Magnetic moments of KGd2Cu3S5 (Cmcm)

The starting structure is that of KEr2Cu3Se5 (Cmcm), with Er replaced by Gd, and Se replaced by S.

Method
VASP relaxed the atoms and the lattice in PBE+U, with PBE PAW potentials (S, K_sv, Cu, Gd), a 520 eV cutoff, Gaussian smearing of 0.05 eV, U = 6 eV on Gd f and 6×6×2 k-points along the computed cell's own vectors. The spins are collinear and spin–orbit coupling is left out, so no moment has an orbital part. An atom's moment is the part within a sphere round it, so the atoms' moments needn't add up to the cell's. In a test, a search of spin orders like the one below ended with antiparallel spins for three in four known antiferromagnets, and with parallel ones for seven in eight ferromagnets.

Computing times, on virtual CPUs of a shared server
Method | k-points | Work | Runs | Total CPU time
PBE+U (VASP) | 6×6×2 | 1 cell of 22 atoms, relaxed | 4 | 65 h
A total includes any relaxation, mostly from another method's geometry, and further runs for band edges, spin states, other properties or references, whose cells and meshes can differ.

The PBE+U formation energy is against the pure elements, each relaxed by the same method. It includes the fitted corrections of Wang et al. (2021) that the Materials Project uses: −0.503 eV for each S. In a test on known compounds, such values lay typically 0.05 eV per atom from measured enthalpies, and over 0.18 in one case of ten. It doesn't show whether the crystal is stable against other compounds.

Structure
The crystal is orthorhombic (Cmcm). Its 22-atom cell in POSCAR format:
KGd2Cu3S5
1.0
1.9935 -6.9566 0
1.9935 6.9566 0
0 0 16.6373
S K Cu Gd
10 2 6 4
Direct
0.4405 0.5595 0.3836
0.5595 0.4405 0.6164
0.4405 0.5595 0.1164
0.5595 0.4405 0.8836
0.759 0.241 0.25
0.241 0.759 0.75
0.836 0.164 0.5701
0.164 0.836 0.4299
0.836 0.164 0.9299
0.164 0.836 0.0701
0.932 0.068 0.75
0.068 0.932 0.25
0.3438 0.6562 0.25
0.6562 0.3438 0.75
0.5831 0.4169 0.4625
0.4169 0.5831 0.5375
0.5831 0.4169 0.0375
0.4169 0.5831 0.9625
0.8085 0.1915 0.4068
0.1915 0.8085 0.5932
0.8085 0.1915 0.0932
0.1915 0.8085 0.9068

Spin moments in μB, in the same order of atoms:
PBE+U: −0.02 −0.02 −0.02 −0.02 −0.02 −0.02 −0.02 −0.02 −0.02 −0.02 0.00 0.00 −0.01 −0.01 −0.01 −0.01 −0.01 −0.01 6.86 6.86 6.86 6.86

Results
Property | Method and value
Net spin moment of the 22-atom cell | PBE+U gives 28.00 μB
Formation energy | PBE+U gives −1.450 eV/atom
Volume | PBE+U gives 20.97 Å³ per atom

In PBE+U the state given has parallel spins, and a gap at the computed k-points. Its spins started with sizes of 1 μB on Cu and 7 μB on Gd. The crystal was first relaxed from a start with parallel spins, and two other patterns of signs were then tried at that geometry. The first state is the one given. The nearest other had antiparallel spins that cancel, and lay within 1 meV per atom of Gd of it, above or below. So small a difference leaves the true order open. The relaxation kept the symmetry of the atoms and their starting spins. Any distortions of under 0.02 Å were then averaged out.